Relaxed structures: NaCuAs

Films of NaCuAs with (11-20) faces were cut to different thicknesses. Each has the bulk's composition, and bare surfaces. The in-plane lattice was held at the bulk's, and all atoms relaxed.

The (11-20) surface of NaCuAs (P63/mmc), 4.1 Å film, relaxed in PBE (VASP):
12
Lattice="8.9372 0 0 0 7.0244 0 0 0 15.0278" pbc="T T F"
As 2.234 0.001 6.074
As 6.703 7.023 6.074
Na 0 3.512 6.582
Na 4.469 3.512 6.582
Cu 2.234 1.757 7.514
Cu 6.703 1.755 7.513
Cu 2.234 5.269 7.513
Cu 6.703 5.268 7.514
Na 0 0 8.446
Na 4.469 0 8.446
As 2.234 3.513 8.954
As 6.703 3.511 8.954

The (11-20) surface of NaCuAs (P63/mmc), 6.1 Å film, relaxed in PBE (VASP):
18
Lattice="8.9372 0 0 0 7.0244 0 0 0 17.0555" pbc="T T F"
As 6.703 1.353 6.433
As 2.234 5.671 6.433
Na 0 3.512 6.624
Na 4.469 3.512 6.624
Cu 2.234 0.881 6.785
Cu 6.703 6.143 6.785
Na 0 0 8.528
Na 4.469 0 8.528
Cu 6.703 2.323 8.528
As 2.234 2.371 8.528
Cu 2.234 4.702 8.528
As 6.703 4.654 8.528
Cu 2.234 0.881 10.271
Cu 6.703 6.143 10.271
Na 0 3.512 10.431
Na 4.469 3.512 10.431
As 6.703 1.353 10.622
As 2.234 5.671 10.622

The (11-20) surface of NaCuAs (P63/mmc), 8.1 Å film, relaxed in PBE (VASP):
24
Lattice="8.9372 0 0 0 7.0244 0 0 0 19.0833" pbc="T T F"
As 6.703 1.374 6.325
As 2.234 5.65 6.325
Na 0 3.512 6.564
Na 4.469 3.512 6.564
Cu 2.234 0.837 6.829
Cu 6.703 6.187 6.829
Cu 6.703 2.183 8.521
As 2.234 2.432 8.469
As 6.703 4.592 8.469
Cu 2.234 4.842 8.521
Na 0 0 8.563
Na 4.469 0 8.563
Na 0 3.512 10.52
Na 4.469 3.512 10.52
As 6.703 1.08 10.614
Cu 2.234 1.329 10.562
Cu 6.703 5.695 10.562
As 2.234 5.944 10.614
Cu 6.703 2.675 12.254
Cu 2.234 4.349 12.254
Na 0 0 12.52
Na 4.469 0 12.52
As 2.234 2.138 12.758
As 6.703 4.886 12.758
